Crystal record: LiAg3Bi4Zr2O8Se4 (C222)

LiAg3Bi4Zr2O8Se4 was derived from Cu2Bi2ZrO4Se2 (I4/mmm) by replacing Cu by Li, then replacing 75% of the Li by Ag in an ordered pattern.

How was it computed?
VASP relaxed the cell in r2SCAN, with PBE PAW potentials (Li_sv, O, Se, Zr_sv, Ag, Bi_d), a 520 eV cutoff, Gaussian smearing of 0.02 eV. That geometry also served for the hybrid HSE06 (VASP).

Computing times, on virtual CPUs of a shared Intel Xeon server
Method | k-points | One run
r2SCAN (VASP) | 4×4×4 | 2.3 min on 12 CPUs
HSE06 (VASP) | 2×2×2 | 11 min on 16 CPUs
One run is the wall time to compute the 22-atom cell from scratch, at fixed geometry with those k-points, plus any analysis of its bands, orbitals and charges, which differs between methods.

A machine-learned potential finds that this structure, once disturbed, distorts and gains at least 22 meV per atom. Spin-orbit coupling is left out of the properties listed below, though the crystal holds Bi.

Where are the atoms?
data_LiAg3Bi4Zr2O8Se4
_symmetry_space_group_name_H-M 'C222'
_symmetry_Int_Tables_number 21
_cell_length_a 5.409
_cell_length_b 24.646
_cell_length_c 5.409
_cell_angle_alpha 90
_cell_angle_beta 90
_cell_angle_gamma 90
loop_
_atom_site_label
_atom_site_fract_x
_atom_site_fract_y
_atom_site_fract_z
O1 0 0.2 0.5
O2 0 0.3004 0
O3 0 0.3007 0.5
O4 0 0.2001 0
Ag1 0 0 0.5
Ag2 0 0.5 0
Li1 0 0.5 0.5
Ag3 0 0 0
Se1 0.2419 0.5778 0.258
Zr1 0.25 0.25 0.7499
Bi1 0.2492 0.1469 0.2491

What does the calculation predict?
Property | Method and value
Band gap (eV) | r2SCAN gives 1.05, HSE06 gives 1.49
Formation energy (eV/atom) | r2SCAN gives −1.573
Volume per atom (Å³) | r2SCAN gives 16.39
Harmonic-mean electron mass (m_e) | r2SCAN gives 0.234

In r2SCAN the gap is indirect; the valence edge is mainly Se p.

What is known of its stability?
At 0 K, the machine-learned potential MACE-MPA-0 finds it unstable, with imaginary vibration at the zone centre (down to 179i cm⁻¹).